Relaxed structures: Ge9Si

In Ge9Si, every Si atom was replaced by C or Sn. Each began in the structure of Ge9Si, and the atoms and the lattice relaxed within its symmetry.

Ge9Si (I-4), relaxed in HSE06 (VASP):
{"group": "I-4", "cell": {"a": 8.941, "c": 5.654}, "sites": [["Ge", "2c", 0, 0.5, 0.25], ["Ge", "8g", 0.0983, 0.1971, 0.745], ["Ge", "8g", 0.1001, 0.7011, 0.0001], ["Si", "2b", 0, 0, 0.5]]}

Ge9Si (I-4), relaxed in PBEsol (GPAW):
{"group": "I-4", "cell": {"a": 8.947, "c": 5.658}, "sites": [["Ge", "2c", 0, 0.5, 0.25], ["Ge", "8g", 0.0984, 0.1972, 0.7451], ["Ge", "8g", 0.1001, 0.7011, 0], ["Si", "2b", 0, 0, 0.5]]}

Ge9Si (I-4), relaxed in AM05 (VASP):
{"group": "I-4", "cell": {"a": 8.974, "c": 5.675}, "sites": [["Ge", "2c", 0, 0.5, 0.25], ["Ge", "8g", 0.0983, 0.197, 0.7448], ["Ge", "8g", 0.1001, 0.7012, 0.0001], ["Si", "2b", 0, 0, 0.5]]}

Ge9Si (I-4), relaxed in OFR2 (VASP):
{"group": "I-4", "cell": {"a": 8.893, "c": 5.628}, "sites": [["Ge", "2c", 0, 0.5, 0.25], ["Ge", "8g", 0.0984, 0.1972, 0.7452], ["Ge", "8g", 0.1001, 0.7011, 0], ["Si", "2b", 0, 0, 0.5]]}

Ge9C (I-4), relaxed in PBEsol (GPAW):
{"group": "I-4", "cell": {"a": 8.597, "c": 5.47}, "sites": [["C", "2b", 0, 0, 0.5], ["Ge", "2c", 0, 0.5, 0.25], ["Ge", "8g", 0.0852, 0.1763, 0.7079], ["Ge", "8g", 0.1024, 0.7109, 0.0004]]}

Ge9C (I-4), relaxed in r2SCAN (VASP):
{"group": "I-4", "cell": {"a": 8.593, "c": 5.46}, "sites": [["C", "2b", 0, 0, 0.5], ["Ge", "2c", 0, 0.5, 0.25], ["Ge", "8g", 0.0857, 0.1766, 0.7095], ["Ge", "8g", 0.1023, 0.7101, 0.0007]]}

Ge9C (I-4), relaxed in AM05 (VASP):
{"group": "I-4", "cell": {"a": 8.624, "c": 5.486}, "sites": [["C", "2b", 0, 0, 0.5], ["Ge", "2c", 0, 0.5, 0.25], ["Ge", "8g", 0.0853, 0.1763, 0.7082], ["Ge", "8g", 0.1024, 0.7108, 0.0005]]}

Ge9C (I-4), relaxed in OFR2 (VASP):
{"group": "I-4", "cell": {"a": 8.565, "c": 5.442}, "sites": [["C", "2b", 0, 0, 0.5], ["Ge", "2c", 0, 0.5, 0.25], ["Ge", "8g", 0.086, 0.177, 0.7098], ["Ge", "8g", 0.1022, 0.7102, 0.0004]]}

Ge9Sn (I-4), relaxed in PBEsol (GPAW):
{"group": "I-4", "cell": {"a": 9.12, "c": 5.773}, "sites": [["Ge", "2c", 0, 0.5, 0.25], ["Ge", "8g", 0.1001, 0.6962, 0.9992], ["Ge", "8g", 0.1049, 0.2084, 0.7657], ["Sn", "2b", 0, 0, 0.5]]}

Ge9Sn (I-4), relaxed in AM05 (VASP):
{"group": "I-4", "cell": {"a": 9.156, "c": 5.794}, "sites": [["Ge", "2c", 0, 0.5, 0.25], ["Ge", "8g", 0.1001, 0.6963, 0.9991], ["Ge", "8g", 0.1049, 0.2084, 0.7656], ["Sn", "2b", 0, 0, 0.5]]}

Ge9Sn (I-4), relaxed in OFR2 (VASP):
{"group": "I-4", "cell": {"a": 9.051, "c": 5.729}, "sites": [["Ge", "2c", 0, 0.5, 0.25], ["Ge", "8g", 0.1, 0.6962, 0.9994], ["Ge", "8g", 0.1051, 0.2089, 0.7659], ["Sn", "2b", 0, 0, 0.5]]}
